Relaxed structures: FePtSi4

One point defect at a time was put into FePtSi4: Si vacancy (3-fold site); Pt vacancy; Si interstitial. The perfect cell has 24 atoms. Its lattice was held, and the atoms relaxed.

FePtSi4 (R-3m), relaxed in PBEsol (VASP):
{"group": "R-3m", "cell": {"a": 3.786, "c": 20.459}, "sites": [["Fe", "3a", 0, 0, 0], ["Pt", "3b", 0, 0, 0.5], ["Si", "6c", 0, 0, 0.1097], ["Si", "6c", 0, 0, 0.3714]]}

A neutral Si vacancy (3-fold site) in FePtSi4 (R-3m), 24-atom cell, relaxed in PBEsol (VASP):
{"group": "R3m", "cell": {"a": 7.572, "c": 20.459}, "sites": [["Fe", "3a", 0, 0, 0.4986], ["Fe", "9b", 0.0059, 0.503, 0.4997], ["Pt", "3a", 0, 0, 0.0057], ["Pt", "9b", 0.1671, 0.3342, 0.3319], ["Si", "3a", 0, 0, 0.1344], ["Si", "3a", 0, 0, 0.3888], ["Si", "3a", 0, 0, 0.6082], ["Si", "9b", 0.003, 0.5015, 0.1278], ["Si", "9b", 0.0043, 0.5021, 0.39], ["Si", "9b", 0.0092, 0.5046, 0.6099], ["Si", "9b", 0.1671, 0.3341, 0.2049]]}

A neutral Pt vacancy in FePtSi4 (R-3m), 24-atom cell, relaxed in PBEsol (VASP):
{"group": "R-3m", "cell": {"a": 7.572, "c": 20.459}, "sites": [["Fe", "3a", 0, 0, 0], ["Fe", "9e", 0, 0.5, 0], ["Pt", "9d", 0, 0.5, 0.5], ["Si", "6c", 0, 0, 0.1088], ["Si", "6c", 0, 0, 0.3764], ["Si", "18h", 0.0027, 0.5014, 0.3711], ["Si", "18h", 0.0031, 0.5015, 0.1104]]}

A neutral Si interstitial in FePtSi4 (R-3m), 24-atom cell, relaxed in PBEsol (VASP):
{"group": "R3m", "cell": {"a": 7.572, "c": 20.459}, "sites": [["Fe", "3a", 0, 0, 0.497], ["Fe", "9b", 0.173, 0.3461, 0.8365], ["Pt", "3a", 0, 0, 0.9968], ["Pt", "9b", 0.1708, 0.3415, 0.3374], ["Si", "3a", 0, 0, 0.1127], ["Si", "3a", 0, 0, 0.2258], ["Si", "3a", 0, 0, 0.3883], ["Si", "3a", 0, 0, 0.6107], ["Si", "3a", 0, 0, 0.8699], ["Si", "9b", 0.0051, 0.5026, 0.3917], ["Si", "9b", 0.1671, 0.3343, 0.9487], ["Si", "9b", 0.1687, 0.3373, 0.4632], ["Si", "9b", 0.1793, 0.3585, 0.2024]]}
